Relaxed structures: YCuO2

In YCuO2, one O atom in 14 was replaced by H, As or Br. All runs used one cell of 28 atoms, in which the atoms and the lattice relaxed.

H substituting for O in YCuO2 (R-3m), 1 in 14, spin-polarized, relaxed in r2SCAN:
{"group": "R3", "cell": {"a": 9.446, "c": 16.618}, "sites": [["Cu", "3a", 0, 0, 0.9194], ["Cu", "9b", 0.0489, 0.8155, 0.598], ["Cu", "9b", 0.1401, 0.4259, 0.927], ["H", "3a", 0, 0, 0.8289], ["O", "3a", 0, 0, 0.0297], ["O", "9b", 0.0429, 0.807, 0.489], ["O", "9b", 0.0452, 0.8208, 0.7075], ["O", "9b", 0.1445, 0.4307, 0.0358], ["O", "9b", 0.1453, 0.4369, 0.8186], ["Y", "3a", 0, 0, 0.4314], ["Y", "9b", 0.0428, 0.8071, 0.0907], ["Y", "9b", 0.1338, 0.4166, 0.4303]]}

H substituting for O in YCuO2 (R-3m), 1 in 14, spin-polarized, relaxed in PBEsol:
{"group": "R3", "cell": {"a": 9.392, "c": 16.501}, "sites": [["Cu", "3a", 0, 0, 0.9191], ["Cu", "9b", 0.0499, 0.8161, 0.5981], ["Cu", "9b", 0.1384, 0.4235, 0.9271], ["H", "3a", 0, 0, 0.8275], ["O", "3a", 0, 0, 0.0297], ["O", "9b", 0.0428, 0.8063, 0.4889], ["O", "9b", 0.0453, 0.8209, 0.7078], ["O", "9b", 0.1448, 0.431, 0.0361], ["O", "9b", 0.1455, 0.4371, 0.8184], ["Y", "3a", 0, 0, 0.4321], ["Y", "9b", 0.0427, 0.8069, 0.0904], ["Y", "9b", 0.1338, 0.4166, 0.4304]]}

H substituting for O in YCuO2 (R-3m), 1 in 14, spin-polarized, relaxed in r2SCAN+D3(BJ):
{"group": "R3", "cell": {"a": 9.402, "c": 16.594}, "sites": [["Cu", "3a", 0, 0, 0.7955], ["Cu", "9b", 0.0475, 0.2407, 0.4539], ["Cu", "9b", 0.1489, 0.7154, 0.7828], ["H", "3a", 0, 0, 0.8859], ["O", "3a", 0, 0, 0.6852], ["O", "9b", 0.0417, 0.2291, 0.5623], ["O", "9b", 0.0464, 0.2358, 0.3452], ["O", "9b", 0.1397, 0.7088, 0.8918], ["O", "9b", 0.1545, 0.7118, 0.6734], ["Y", "3a", 0, 0, 0.283], ["Y", "9b", 0.0504, 0.2496, 0.9498], ["Y", "9b", 0.1404, 0.7096, 0.2909]]}

As substituting for O in YCuO2 (R-3m), 1 in 14, spin-polarized, relaxed in r2SCAN:
{"group": "R3", "cell": {"a": 9.395, "c": 17.386}, "sites": [["As", "3a", 0, 0, 0.8447], ["Cu", "3a", 0, 0, 0.9645], ["Cu", "9b", 0.0627, 0.8132, 0.5905], ["Cu", "9b", 0.1358, 0.4066, 0.9261], ["O", "3a", 0, 0, 0.0659], ["O", "9b", 0.0508, 0.8043, 0.6958], ["O", "9b", 0.0605, 0.824, 0.4851], ["O", "9b", 0.1232, 0.4136, 0.822], ["O", "9b", 0.1588, 0.4212, 0.0306], ["Y", "3a", 0, 0, 0.4247], ["Y", "9b", 0.0409, 0.8, 0.1083], ["Y", "9b", 0.1296, 0.4131, 0.4085]]}

As substituting for O in YCuO2 (R-3m), 1 in 14, spin-polarized, relaxed in PBEsol:
{"group": "R3", "cell": {"a": 9.324, "c": 17.271}, "sites": [["As", "3a", 0, 0, 0.8702], ["Cu", "3a", 0, 0, 0.7493], ["Cu", "9b", 0.0664, 0.2667, 0.4548], ["Cu", "9b", 0.1454, 0.7335, 0.7905], ["O", "3a", 0, 0, 0.6474], ["O", "9b", 0.0434, 0.255, 0.5591], ["O", "9b", 0.073, 0.2463, 0.3502], ["O", "9b", 0.1366, 0.7177, 0.6851], ["O", "9b", 0.1584, 0.7292, 0.8959], ["Y", "3a", 0, 0, 0.2896], ["Y", "9b", 0.0499, 0.2537, 0.9739], ["Y", "9b", 0.133, 0.7074, 0.2716]]}

As substituting for O in YCuO2 (R-3m), 1 in 14, spin-polarized, relaxed in r2SCAN+D3(BJ):
{"group": "R3", "cell": {"a": 9.346, "c": 17.361}, "sites": [["As", "3a", 0, 0, 0.1555], ["Cu", "3a", 0, 0, 0.0355], ["Cu", "9b", 0.0639, 0.2621, 0.7405], ["Cu", "9b", 0.1464, 0.7309, 0.0763], ["O", "3a", 0, 0, 0.9341], ["O", "9b", 0.0429, 0.2538, 0.8446], ["O", "9b", 0.0723, 0.2461, 0.6361], ["O", "9b", 0.137, 0.7176, 0.971], ["O", "9b", 0.1581, 0.7283, 0.1815], ["Y", "3a", 0, 0, 0.5755], ["Y", "9b", 0.0499, 0.2535, 0.2588], ["Y", "9b", 0.1332, 0.7075, 0.5577]]}

Br substituting for O in YCuO2 (R-3m), 1 in 14, relaxed in r2SCAN:
{"group": "R3", "cell": {"a": 9.402, "c": 17.244}, "sites": [["Br", "3a", 0, 0, 0.8381], ["Cu", "3a", 0, 0, 0.9623], ["Cu", "9b", 0.058, 0.8137, 0.5924], ["Cu", "9b", 0.1436, 0.4171, 0.9257], ["O", "3a", 0, 0, 0.0636], ["O", "9b", 0.0498, 0.8069, 0.6987], ["O", "9b", 0.0683, 0.8248, 0.4863], ["O", "9b", 0.1213, 0.4096, 0.8207], ["O", "9b", 0.1693, 0.4261, 0.031], ["Y", "3a", 0, 0, 0.4309], ["Y", "9b", 0.0397, 0.7983, 0.1111], ["Y", "9b", 0.1223, 0.4038, 0.4025]]}

Br substituting for O in YCuO2 (R-3m), 1 in 14, relaxed in PBEsol:
{"group": "R3", "cell": {"a": 9.334, "c": 17.131}, "sites": [["Br", "3a", 0, 0, 0.8372], ["Cu", "3a", 0, 0, 0.9618], ["Cu", "9b", 0.0585, 0.8134, 0.5925], ["Cu", "9b", 0.1437, 0.4167, 0.9257], ["O", "3a", 0, 0, 0.0636], ["O", "9b", 0.0496, 0.806, 0.6989], ["O", "9b", 0.0697, 0.8252, 0.4864], ["O", "9b", 0.1204, 0.4088, 0.8206], ["O", "9b", 0.1707, 0.4263, 0.0312], ["Y", "3a", 0, 0, 0.4316], ["Y", "9b", 0.0396, 0.7981, 0.1116], ["Y", "9b", 0.1221, 0.4038, 0.4018]]}

Br substituting for O in YCuO2 (R-3m), 1 in 14, relaxed in r2SCAN+D3(BJ):
{"group": "R3", "cell": {"a": 9.35, "c": 17.222}, "sites": [["Br", "3a", 0, 0, 0.1622], ["Cu", "3a", 0, 0, 0.038], ["Cu", "9b", 0.0608, 0.2504, 0.7409], ["Cu", "9b", 0.1468, 0.7257, 0.0742], ["O", "3a", 0, 0, 0.9366], ["O", "9b", 0.045, 0.2578, 0.8458], ["O", "9b", 0.078, 0.2408, 0.6356], ["O", "9b", 0.1396, 0.7166, 0.9681], ["O", "9b", 0.1586, 0.7362, 0.1803], ["Y", "3a", 0, 0, 0.5688], ["Y", "9b", 0.0519, 0.2629, 0.2648], ["Y", "9b", 0.1315, 0.7063, 0.555]]}
